Relaxed structures: BaSrMg2Co2Ga4

In BaSrMg2Co2Ga4, a fraction x of the Ba atoms was replaced by Ca. Every composition used one cell of 20 atoms with 2 of these sites, and the atoms and the lattice relaxed.

BaSrMg2Co2Ga4 (P4/mmm), relaxed in r2SCAN:
{"group": "P4/mmm", "cell": {"a": 4.661, "c": 9.687}, "sites": [["Ba", "1b", 0, 0, 0.5], ["Co", "2h", 0.5, 0.5, 0.2482], ["Ga", "4i", 0, 0.5, 0.2459], ["Mg", "1c", 0.5, 0.5, 0], ["Mg", "1d", 0.5, 0.5, 0.5], ["Sr", "1a", 0, 0, 0]]}

BaSrMg2Co2Ga4 (P4/mmm), relaxed in PBEsol:
{"group": "P4/mmm", "cell": {"a": 4.63, "c": 9.63}, "sites": [["Ba", "1b", 0, 0, 0.5], ["Co", "2h", 0.5, 0.5, 0.2484], ["Ga", "4i", 0, 0.5, 0.2471], ["Mg", "1c", 0.5, 0.5, 0], ["Mg", "1d", 0.5, 0.5, 0.5], ["Sr", "1a", 0, 0, 0]]}

BaSr2CaMg4Co4Ga8 (I4/mmm), relaxed in PBEsol:
{"group": "I4/mmm", "cell": {"a": 6.511, "c": 19.06}, "sites": [["Ba", "2b", 0, 0, 0.5], ["Ca", "2a", 0, 0, 0], ["Co", "8g", 0, 0.5, 0.1252], ["Ga", "16m", 0.2253, 0.2253, 0.1256], ["Mg", "4c", 0, 0.5, 0], ["Mg", "4d", 0, 0.5, 0.25], ["Sr", "4e", 0, 0, 0.2673]]}

SrCaMg2Co2Ga4 (P4/mmm), spin-polarized, relaxed in r2SCAN:
{"group": "P4/mmm", "cell": {"a": 4.609, "c": 9.523}, "sites": [["Ca", "1b", 0, 0, 0.5], ["Co", "2h", 0.5, 0.5, 0.2495], ["Ga", "4i", 0, 0.5, 0.2567], ["Mg", "1c", 0.5, 0.5, 0], ["Mg", "1d", 0.5, 0.5, 0.5], ["Sr", "1a", 0, 0, 0]]}

SrCaMg2Co2Ga4 (P4/mmm), spin-polarized, relaxed in PBEsol:
{"group": "P4/mmm", "cell": {"a": 4.579, "c": 9.463}, "sites": [["Ca", "1b", 0, 0, 0.5], ["Co", "2h", 0.5, 0.5, 0.2495], ["Ga", "4i", 0, 0.5, 0.2568], ["Mg", "1c", 0.5, 0.5, 0], ["Mg", "1d", 0.5, 0.5, 0.5], ["Sr", "1a", 0, 0, 0]]}
